Relaxed structures: Ba2AuCu3As4

In Ba2AuCu3As4, one As atom in 12 (site 1 of 3) was replaced by P, Zn or Sn. All runs used one cell of 30 atoms, in which the atoms and the lattice relaxed.

Ba2AuCu3As4 (C222), relaxed in r2SCAN:
{"group": "C222", "cell": {"a": 6.348, "b": 6.364, "c": 10.251}, "sites": [["As", "2c", 0, 0.5, 0.5], ["As", "2d", 0, 0, 0.5], ["As", "4k", 0.25, 0.25, 0.8629], ["Au", "2b", 0, 0.5, 0], ["Ba", "4k", 0.25, 0.25, 0.2511], ["Cu", "2a", 0, 0, 0], ["Cu", "4k", 0.25, 0.25, 0.6129]]}

Ba2AuCu3As4 (C222), relaxed in PBEsol:
{"group": "C222", "cell": {"a": 6.263, "b": 6.278, "c": 10.14}, "sites": [["As", "2c", 0, 0.5, 0.5], ["As", "2d", 0, 0, 0.5], ["As", "4k", 0.25, 0.25, 0.8629], ["Au", "2b", 0, 0.5, 0], ["Ba", "4k", 0.25, 0.25, 0.2517], ["Cu", "2a", 0, 0, 0], ["Cu", "4k", 0.25, 0.25, 0.6154]]}

Ba2AuCu3As4 (C222), relaxed in HSE06:
{"group": "C222", "cell": {"a": 6.293, "b": 6.32, "c": 10.432}, "sites": [["As", "2c", 0, 0.5, 0.5], ["As", "2d", 0, 0, 0.5], ["As", "4k", 0.25, 0.25, 0.8633], ["Au", "2b", 0, 0.5, 0], ["Ba", "4k", 0.25, 0.25, 0.2503], ["Cu", "2a", 0, 0, 0], ["Cu", "4k", 0.25, 0.25, 0.6184]]}

P substituting for As (site 1 of 3) in Ba2AuCu3As4 (C222), 1 in 12, relaxed in r2SCAN:
{"group": "C222", "cell": {"a": 6.336, "b": 19.042, "c": 10.237}, "sites": [["As", "2d", 0, 0, 0.5], ["As", "4h", 0, 0.1655, 0.5], ["As", "4h", 0, 0.3317, 0.5], ["As", "4k", 0.25, 0.25, 0.1356], ["As", "8l", 0.2488, 0.4171, 0.8614], ["Au", "2b", 0, 0.5, 0], ["Au", "4g", 0, 0.1651, 0], ["Ba", "4k", 0.25, 0.25, 0.7495], ["Ba", "8l", 0.2495, 0.0831, 0.2531], ["Cu", "2a", 0, 0, 0], ["Cu", "4g", 0, 0.3352, 0], ["Cu", "4k", 0.25, 0.25, 0.3862], ["Cu", "8l", 0.2381, 0.4197, 0.6078], ["P", "2c", 0, 0.5, 0.5]]}

P substituting for As (site 1 of 3) in Ba2AuCu3As4 (C222), 1 in 12, relaxed in PBEsol:
{"group": "C222", "cell": {"a": 6.252, "b": 18.785, "c": 10.116}, "sites": [["As", "2d", 0, 0, 0.5], ["As", "4h", 0, 0.1655, 0.5], ["As", "4h", 0, 0.3319, 0.5], ["As", "4k", 0.25, 0.25, 0.1357], ["As", "8l", 0.249, 0.4171, 0.8611], ["Au", "2b", 0, 0.5, 0], ["Au", "4g", 0, 0.1652, 0], ["Ba", "4k", 0.25, 0.25, 0.7486], ["Ba", "8l", 0.2497, 0.083, 0.2539], ["Cu", "2a", 0, 0, 0], ["Cu", "4g", 0, 0.3349, 0], ["Cu", "4k", 0.25, 0.25, 0.3837], ["Cu", "8l", 0.2386, 0.4196, 0.6108], ["P", "2c", 0, 0.5, 0.5]]}

P substituting for As (site 1 of 3) in Ba2AuCu3As4 (C222), 1 in 12, relaxed in HSE06:
{"group": "C222", "cell": {"a": 6.283, "b": 18.924, "c": 10.399}, "sites": [["As", "2d", 0, 0, 0.5], ["As", "4h", 0, 0.166, 0.5], ["As", "4h", 0, 0.3315, 0.5], ["As", "4k", 0.25, 0.25, 0.1352], ["As", "8l", 0.2489, 0.4171, 0.8617], ["Au", "2b", 0, 0.5, 0], ["Au", "4g", 0, 0.1652, 0], ["Ba", "4k", 0.25, 0.25, 0.7502], ["Ba", "8l", 0.2491, 0.0831, 0.2526], ["Cu", "2a", 0, 0, 0], ["Cu", "4g", 0, 0.3348, 0], ["Cu", "4k", 0.25, 0.25, 0.3801], ["Cu", "8l", 0.2382, 0.4196, 0.6133], ["P", "2c", 0, 0.5, 0.5]]}

Zn substituting for As (site 1 of 3) in Ba2AuCu3As4 (C222), 1 in 12, relaxed in r2SCAN:
{"group": "C222", "cell": {"a": 6.349, "b": 18.996, "c": 10.289}, "sites": [["As", "2d", 0, 0, 0.5], ["As", "4h", 0, 0.1661, 0.5], ["As", "4h", 0, 0.3425, 0.5], ["As", "4k", 0.25, 0.25, 0.1404], ["As", "8l", 0.2497, 0.4165, 0.8631], ["Au", "2b", 0, 0.5, 0], ["Au", "4g", 0, 0.1696, 0], ["Ba", "4k", 0.25, 0.25, 0.7428], ["Ba", "8l", 0.2486, 0.0841, 0.2476], ["Cu", "2a", 0, 0, 0], ["Cu", "4g", 0, 0.3297, 0], ["Cu", "4k", 0.25, 0.25, 0.3898], ["Cu", "8l", 0.2382, 0.0835, 0.6177], ["Zn", "2c", 0, 0.5, 0.5]]}

Zn substituting for As (site 1 of 3) in Ba2AuCu3As4 (C222), 1 in 12, relaxed in PBEsol:
{"group": "C222", "cell": {"a": 6.261, "b": 18.755, "c": 10.17}, "sites": [["As", "2d", 0, 0, 0.5], ["As", "4h", 0, 0.1666, 0.5], ["As", "4h", 0, 0.3401, 0.5], ["As", "4k", 0.25, 0.25, 0.1393], ["As", "8l", 0.2492, 0.4166, 0.8626], ["Au", "2b", 0, 0.5, 0], ["Au", "4g", 0, 0.1681, 0], ["Ba", "4k", 0.25, 0.25, 0.7439], ["Ba", "8l", 0.2488, 0.084, 0.2497], ["Cu", "2a", 0, 0, 0], ["Cu", "4g", 0, 0.3316, 0], ["Cu", "4k", 0.25, 0.25, 0.3867], ["Cu", "8l", 0.2396, 0.0839, 0.6188], ["Zn", "2c", 0, 0.5, 0.5]]}

Zn substituting for As (site 1 of 3) in Ba2AuCu3As4 (C222), 1 in 12, relaxed in HSE06:
{"group": "C222", "cell": {"a": 6.319, "b": 18.851, "c": 10.473}, "sites": [["As", "2d", 0, 0, 0.5], ["As", "4h", 0, 0.1636, 0.5], ["As", "4h", 0, 0.3449, 0.5], ["As", "4k", 0.25, 0.25, 0.1406], ["As", "8l", 0.2495, 0.4164, 0.8644], ["Au", "2b", 0, 0.5, 0], ["Au", "4g", 0, 0.1706, 0], ["Ba", "4k", 0.25, 0.25, 0.7427], ["Ba", "8l", 0.2481, 0.0845, 0.244], ["Cu", "2a", 0, 0, 0], ["Cu", "4g", 0, 0.3296, 0], ["Cu", "4k", 0.25, 0.25, 0.3864], ["Cu", "8l", 0.2365, 0.0835, 0.6245], ["Zn", "2c", 0, 0.5, 0.5]]}

Sn substituting for As (site 1 of 3) in Ba2AuCu3As4 (C222), 1 in 12, relaxed in r2SCAN:
{"group": "C222", "cell": {"a": 6.376, "b": 19.181, "c": 10.297}, "sites": [["As", "2d", 0, 0, 0.5], ["As", "4h", 0, 0.1666, 0.5], ["As", "4h", 0, 0.3369, 0.5], ["As", "4k", 0.25, 0.25, 0.1406], ["As", "8l", 0.2492, 0.0843, 0.8663], ["Au", "2b", 0, 0.5, 0], ["Au", "4g", 0, 0.1709, 0], ["Ba", "4k", 0.25, 0.25, 0.7458], ["Ba", "8l", 0.2481, 0.0847, 0.2445], ["Cu", "2a", 0, 0, 0], ["Cu", "4g", 0, 0.328, 0], ["Cu", "4k", 0.25, 0.25, 0.3906], ["Cu", "8l", 0.2362, 0.086, 0.6214], ["Sn", "2c", 0, 0.5, 0.5]]}

Sn substituting for As (site 1 of 3) in Ba2AuCu3As4 (C222), 1 in 12, relaxed in PBEsol:
{"group": "C222", "cell": {"a": 6.293, "b": 18.941, "c": 10.171}, "sites": [["As", "2d", 0, 0, 0.5], ["As", "4h", 0, 0.1673, 0.5], ["As", "4h", 0, 0.3358, 0.5], ["As", "4k", 0.25, 0.25, 0.1395], ["As", "8l", 0.2499, 0.0841, 0.866], ["Au", "2b", 0, 0.5, 0], ["Au", "4g", 0, 0.1696, 0], ["Ba", "4k", 0.25, 0.25, 0.7466], ["Ba", "8l", 0.2479, 0.0846, 0.2462], ["Cu", "2a", 0, 0, 0], ["Cu", "4g", 0, 0.33, 0], ["Cu", "4k", 0.25, 0.25, 0.3868], ["Cu", "8l", 0.2366, 0.0864, 0.6224], ["Sn", "2c", 0, 0.5, 0.5]]}

Sn substituting for As (site 1 of 3) in Ba2AuCu3As4 (C222), 1 in 12, relaxed in HSE06:
{"group": "C222", "cell": {"a": 6.335, "b": 19.056, "c": 10.466}, "sites": [["As", "2d", 0, 0, 0.5], ["As", "4h", 0, 0.1655, 0.5], ["As", "4h", 0, 0.3366, 0.5], ["As", "4k", 0.25, 0.25, 0.1396], ["As", "8l", 0.2499, 0.0842, 0.8667], ["Au", "2b", 0, 0.5, 0], ["Au", "4g", 0, 0.1706, 0], ["Ba", "4k", 0.25, 0.25, 0.7472], ["Ba", "8l", 0.2482, 0.0847, 0.2433], ["Cu", "2a", 0, 0, 0], ["Cu", "4g", 0, 0.3291, 0], ["Cu", "4k", 0.25, 0.25, 0.3856], ["Cu", "8l", 0.2364, 0.0859, 0.6267], ["Sn", "2c", 0, 0.5, 0.5]]}
